Relaxed structures: SnGeTe2

In SnGeTe2, every Te atom was replaced by S or Se. Each began in the structure of SnGeTe2, and the atoms and the lattice relaxed within its symmetry.

SnGeTe2 (Cm), relaxed in PBE (VASP):
{"group": "Cm", "cell": {"a": 7.803, "b": 4.37, "c": 7.595, "beta": 108.96}, "sites": [["Ge", "2a", 0.0072, 0, 0.9997], ["Sn", "2a", 0.4981, 0, 0.4998], ["Te", "2a", 0.21, 0.5, 0.2234], ["Te", "2a", 0.2218, 0, 0.7561]]}

SnGeTe2 (Cm), relaxed in LDA (GPAW):
{"group": "Cm", "cell": {"a": 7.43, "b": 4.261, "c": 7.404, "beta": 109.48}, "sites": [["Ge", "2a", 0.4957, 0.5, 0.994], ["Sn", "2a", 0.4915, 0, 0.4943], ["Te", "2a", 0.2186, 0.5, 0.2276], ["Te", "2a", 0.2312, 0, 0.7631]]}

SnGeTe2 (Cm), relaxed in r2SCAN+rVV10 (VASP):
{"group": "Cm", "cell": {"a": 7.737, "b": 4.316, "c": 7.504, "beta": 108.86}, "sites": [["Ge", "2a", 0.0093, 0, 0], ["Sn", "2a", 0.4976, 0, 0.4999], ["Te", "2a", 0.2094, 0.5, 0.2241], ["Te", "2a", 0.2208, 0, 0.755]]}

SnGeS2 (Cm), relaxed in PBE (VASP):
{"group": "Cm", "cell": {"a": 7.227, "b": 3.959, "c": 6.874, "beta": 108.54}, "sites": [["Ge", "2a", 0.0184, 0, 0.0016], ["S", "2a", 0.2041, 0.5, 0.2216], ["S", "2a", 0.2148, 0, 0.7542], ["Sn", "2a", 0.4997, 0, 0.5016]]}

SnGeS2 (Cm), relaxed in r2SCAN+rVV10 (VASP):
{"group": "Cm", "cell": {"a": 7.243, "b": 3.895, "c": 6.766, "beta": 108.13}, "sites": [["Ge", "2a", 0.0213, 0, 0.0025], ["S", "2a", 0.2021, 0.5, 0.2207], ["S", "2a", 0.2125, 0, 0.753], ["Sn", "2a", 0.001, 0.5, 0.5027]]}

SnGeSe2 (Cm), relaxed in PBE (VASP):
{"group": "Cm", "cell": {"a": 7.421, "b": 4.121, "c": 7.158, "beta": 108.82}, "sites": [["Ge", "2a", 0.0122, 0, 0.0005], ["Se", "2a", 0.2075, 0.5, 0.2231], ["Se", "2a", 0.2187, 0, 0.755], ["Sn", "2a", 0.4986, 0, 0.5005]]}
